TaAlGe (Cmcm)

This crystal was modelled from HfAlGe (Cmcm) by replacing Hf by Ta.

The geometry is from r2SCAN (VASP, 500 eV cutoff) under symmetry constraints. Values from the machine-learned potential PET-OMat-S follow a separate relaxation.

Computing times, on virtual CPUs of a shared Intel Xeon server
Method | k-points | One run
r2SCAN (VASP) | 10×10×10 | not given
r2SCAN (GPAW) | 10×10×10 | 5.8 min on 8 CPUs
MS2 (VASP) | 10×10×10 | not given
rMS-RPBEl (VASP) | 10×10×10 | not given
HSE06 (VASP) | 8×8×8 | not given
PET-OMat-S | n/a | under 1 s on 1 CPU
One run is the wall time to compute the 6-atom cell from scratch, at fixed geometry with those k-points, plus any analysis of its bands, orbitals and charges, which differs between methods. HSE06 (VASP) takes its exact exchange from every second k-point along each axis.

The density of states is a broadened average over interpolated bands, and can be 20% or more from the value at the Fermi level itself.

Property | r2SCAN | PET-OMat-S
Formation energy (eV/atom) | −0.201 | −0.183
Volume per atom (Å³) | 16.16 | 16.51
Bulk modulus (GPa) | n/a | 140
Density of states at E_F (states/eV per atom) | 0.25 | n/a

It has no band gap in r2SCAN, and the states at the Fermi level are mainly Ta d. It has none in HSE06 either.

At 0 K, PET-OMat-S finds no imaginary vibration in a supercell of 24 atoms.

data_TaAlGe
_symmetry_space_group_name_H-M 'Cmcm'
_symmetry_Int_Tables_number 63
_cell_length_a 3.749
_cell_length_b 13.986
_cell_length_c 3.699
_cell_angle_alpha 90
_cell_angle_beta 90
_cell_angle_gamma 90
loop_
_atom_site_label
_atom_site_fract_x
_atom_site_fract_y
_atom_site_fract_z
Al1 0 0.7487 0.25
Ge1 0 0.4282 0.25
Ta1 0 0.0975 0.25